Relaxed structures: Ru7Rh3

Shear strain was applied to Ru7Rh3 between [1-100] and [0001]. The strain is the decrease of the right angle between them, in hundredths of a radian. Only the atoms relaxed in the strained cells.

Ru7Rh3 (P-6m2), +1.5% shear strain between [1-100] and [0001], relaxed in PBEsol (VASP):
{"group": "Cm", "cell": {"a": 4.664, "b": 2.693, "c": 21.307, "beta": 90.86}, "sites": [["Rh", "2a", 0.0008, 0, 0], ["Rh", "2a", 0.1614, 0.5, 0.1024], ["Rh", "2a", 0.1716, 0.5, 0.8976], ["Ru", "2a", 0.0019, 0, 0.5996], ["Ru", "2a", 0.0055, 0, 0.7975], ["Ru", "2a", 0.1628, 0.5, 0.3008], ["Ru", "2a", 0.1665, 0.5, 0.5], ["Ru", "2a", 0.1703, 0.5, 0.6992], ["Ru", "2a", 0.4945, 0.5, 0.2025], ["Ru", "2a", 0.4981, 0.5, 0.4004]]}

Ru7Rh3 (P-6m2), +3% shear strain between [1-100] and [0001], relaxed in PBEsol (VASP):
{"group": "Cm", "cell": {"a": 4.665, "b": 2.693, "c": 21.309, "beta": 91.72}, "sites": [["Rh", "2a", 0.0032, 0, 0.9999], ["Rh", "2a", 0.1552, 0.5, 0.1025], ["Rh", "2a", 0.1767, 0.5, 0.8975], ["Ru", "2a", 0.0039, 0, 0.5995], ["Ru", "2a", 0.0115, 0, 0.7974], ["Ru", "2a", 0.1583, 0.5, 0.3009], ["Ru", "2a", 0.1662, 0.5, 0.5], ["Ru", "2a", 0.1739, 0.5, 0.6991], ["Ru", "2a", 0.4885, 0.5, 0.2026], ["Ru", "2a", 0.4959, 0.5, 0.4005]]}

Ru7Rh3 (P-6m2), +4.5% shear strain between [1-100] and [0001], relaxed in PBEsol (VASP):
{"group": "Cm", "cell": {"a": 4.665, "b": 2.693, "c": 21.312, "beta": 92.58}, "sites": [["Rh", "2a", 0.0082, 0, 0.9998], ["Rh", "2a", 0.1469, 0.5, 0.1027], ["Rh", "2a", 0.183, 0.5, 0.8974], ["Ru", "2a", 0.0061, 0, 0.5995], ["Ru", "2a", 0.0186, 0, 0.7973], ["Ru", "2a", 0.1526, 0.5, 0.301], ["Ru", "2a", 0.1655, 0.5, 0.5], ["Ru", "2a", 0.178, 0.5, 0.6991], ["Ru", "2a", 0.4812, 0.5, 0.2027], ["Ru", "2a", 0.4932, 0.5, 0.4005]]}

Ru7Rh3 (P-6m2), +4.5% shear strain between [1-100] and [0001], relaxed in TPSS (VASP):
{"group": "Cm", "cell": {"a": 4.688, "b": 2.706, "c": 21.444, "beta": 92.58}, "sites": [["Rh", "2a", 0.0107, 0, 0.9997], ["Rh", "2a", 0.1451, 0.5, 0.103], ["Rh", "2a", 0.1847, 0.5, 0.8971], ["Ru", "2a", 0.0062, 0, 0.5994], ["Ru", "2a", 0.0196, 0, 0.7969], ["Ru", "2a", 0.1514, 0.5, 0.3012], ["Ru", "2a", 0.1651, 0.5, 0.5], ["Ru", "2a", 0.1786, 0.5, 0.6988], ["Ru", "2a", 0.4798, 0.5, 0.2031], ["Ru", "2a", 0.4923, 0.5, 0.4006]]}
